Crystal record: Zr2GeN (P63/mmc)

Zr2GeN was built from Ti2GeN (P63/mmc) by replacing Ti by Zr.

Our DFT code relaxed the cell in r2SCAN, with our DFT code's soft PAW datasets, plane waves to 500 eV, Gaussian smearing of 0.1 eV. A copy was also relaxed with the hybrid HSE06 (our DFT code).

Computing times, on virtual CPUs of a shared AMD EPYC server
Method | k-points | One run
r2SCAN (our DFT code) | 14×14×3 | 28 s on 1 CPU
TM (VASP) | 14×14×3 | not given
r2SCAN+rVV10 (VASP) | 14×14×3 | not given
HSE03+SOC (our DFT code) | 11×11×3 | 98 s on 16 CPUs
HSE06 (our DFT code) | 11×11×3 | 28 s on 6 CPUs
One run is the wall time to compute the 8-atom cell from scratch, at fixed geometry with those k-points, plus any analysis of its bands, orbitals and charges, which differs between methods.

The resistivity is only the part that phonons cause in a perfect, ordered crystal, by the Boltzmann equation with harmonic phonons and no thermal expansion. In tests, half of 74 compounds measured 1.1 to 2 times r2SCAN's value, or 1.2 to 2.1 times PBEsol's, in part from their defects. A quarter measured more, carbides often several times as much, and a few about a third less than was computed. The mean over directions is the inverse of the mean conductivity, and is near a polycrystal's value. HSE06 tends to make a metal's bands too wide and its moments too large, so a GGA is often nearer to measurement.

The crystal is hexagonal (P63/mmc). Its primitive cell in JSON:
{"lattice_angstrom": [[3.2905, 0.0, 0.0], [-1.6453, 2.8497, 0.0], [0.0, 0.0, 13.5316]], "species": ["N", "N", "Zr", "Zr", "Zr", "Zr", "Ge", "Ge"], "fractional": [[0.0, 0.0, 0.0], [0.0, 0.0, 0.5], [0.3333, 0.6667, 0.5929], [0.6667, 0.3333, 0.4071], [0.6667, 0.3333, 0.0929], [0.3333, 0.6667, 0.9071], [0.3333, 0.6667, 0.25], [0.6667, 0.3333, 0.75]]}

Formation energy (eV/atom): r2SCAN gives −1.282, HSE06 gives −1.256
Volume per atom (Å³): r2SCAN gives 15.86, HSE06 gives 15.65
Resistivity from phonons at 300 K (mean over directions), in μΩ cm: r2SCAN gives 24.8
Bulk modulus (GPa): HSE06 gives 171

It has no band gap in r2SCAN, and the states at the Fermi level are mainly Zr d. It has none in HSE03+SOC or HSE06 either.

At 0 K, r2SCAN finds no imaginary vibration in a supercell of 400 atoms.